Crystal record: ScZrSnC (P-6m2)

The starting structure is a calculated one from the Open Quantum Materials Database.

We optimised the atoms and lattice with plane-wave r2SCAN, keeping the symmetry. For comparison we relaxed it with PBEsol and the machine-learned potential PET-OMAD-S.

Computing times, on virtual CPUs of a shared AMD EPYC server
Method | k-points | One run
r2SCAN | 13×13×3 | 61 s on 1 CPU
PBEsol | 13×13×3 | 38 s on 1 CPU
r2SCAN+SOC | 13×13×3 | 2.3 min on 1 CPU
HSE06 | 11×11×3 | 63 s on 6 CPUs
PET-OMAD-S | n/a | under 1 s on 1 CPU
One run is the wall time to compute the 8-atom cell from scratch, at fixed geometry with those k-points, plus any analysis of its bands, orbitals and charges, which differs between methods.

The formation energy's elemental references include diamond-cubic C. The resistivity is only the part that phonons cause in a perfect, ordered crystal, by the Boltzmann equation with harmonic phonons and no thermal expansion. In tests, half of 74 compounds measured 1.1 to 2 times r2SCAN's value, or 1.2 to 2.1 times PBEsol's, in part from their defects. A quarter measured more, carbides often several times as much, and a few about a third less than was computed. The mean over directions is the inverse of the mean conductivity, and is near a polycrystal's value.

The crystal is hexagonal (P-6m2). Its primitive cell in extended XYZ format, in Å:
8
Lattice="3.373 0 0 -1.6865 2.9211 0 0 0 14.7215" pbc="T T T"
C 1.686 0.974 3.644
C 1.686 0.974 11.078
Sc 0 0 4.893
Sc 0 0 9.828
Zr 0 1.947 2.44
Zr 0 1.947 12.281
Sn 0 0 0
Sn 0 1.947 7.361

Formation energy (eV/atom): r2SCAN gives −0.884, PBEsol gives −0.840, PET-OMAD-S gives −0.818
Volume per atom (Å³): r2SCAN gives 18.13, PBEsol gives 17.64, PET-OMAD-S gives 17.66
Resistivity from phonons at 300 K (mean over directions), in μΩ cm: r2SCAN gives 22.2, PBEsol gives 18.2
Bulk modulus (GPa): PBEsol gives 119, PET-OMAD-S gives 104

It has no band gap in r2SCAN, and the states at the Fermi level are mainly Zr d and Sc d. It has none in HSE06 either.

At 0 K, r2SCAN finds no imaginary vibration in a supercell of 256 atoms.